Crystal record: TeSeO4 (C2221)

This crystal was built from TeO2 (P41212) by replacing 50% of the Te by Se in an ordered pattern.

Method
The geometry is from r2SCAN (our DFT code, 500 eV cutoff) under symmetry constraints. Single-point runs followed with the hybrid HSE06 (VASP). Values from PBEsol (our DFT code) follow a separate relaxation.

Computing times, on virtual CPUs of a shared AMD EPYC server
Method | k-points | One run
r2SCAN (our DFT code) | 6×6×4 | 69 s on 1 CPU
PBEsol (our DFT code) | 6×6×4 | 52 s on 1 CPU
r2SCAN+D3(BJ)-ATM (our DFT code) | 6×6×4 | 43 s on 1 CPU
MS-B86bl (VASP) | 6×6×4 | not given
HSE06 (VASP) | 3×3×2 | not given
DD-r2SCANH (our DFT code) | 3×3×2 | 79 s on 1 CPU
One run is the wall time to compute the 12-atom cell from scratch, at fixed geometry with those k-points, plus any analysis of its bands, orbitals and charges, which differs between methods. One run of DD-r2SCANH (our DFT code) leaves out the run for its permittivity.

A machine-learned potential finds that this structure, once disturbed, distorts and gains at least 17 meV per atom. Spin-orbit coupling is left out of the properties listed below, though the crystal holds Te.

Structure
data_TeSeO4
_symmetry_space_group_name_H-M 'C2221'
_symmetry_Int_Tables_number 20
_cell_length_a 6.684
_cell_length_b 6.979
_cell_length_c 7.476
_cell_angle_alpha 90
_cell_angle_beta 90
_cell_angle_gamma 90
loop_
_atom_site_label
_atom_site_fract_x
_atom_site_fract_y
_atom_site_fract_z
O1 0.4424 0.3005 0.0731
O2 0.2006 0.4368 0.3118
Se1 0 0.0585 0.75
Te1 0.4729 0 0

Properties
Band gap (eV): r2SCAN gives 3.27, HSE06 gives 4.05, PBEsol gives 2.79
Formation energy (eV/atom): r2SCAN gives −0.837, PBEsol gives −0.884
Volume per atom (Å³): r2SCAN gives 14.53, PBEsol gives 14.15
Mean static permittivity: PBEsol gives 54.2
Bulk modulus (GPa): PBEsol gives 35

In r2SCAN the valence edge is mainly O p; the conduction edge is mainly Se p and Te p. MS-B86bl in the program VASP disagrees on the volume per atom, giving 15.86 Å³.

Stability
At 0 K, r2SCAN finds it unstable, with imaginary vibration at the zone centre (down to 65i cm⁻¹), though PBEsol finds no imaginary vibration at the zone centre.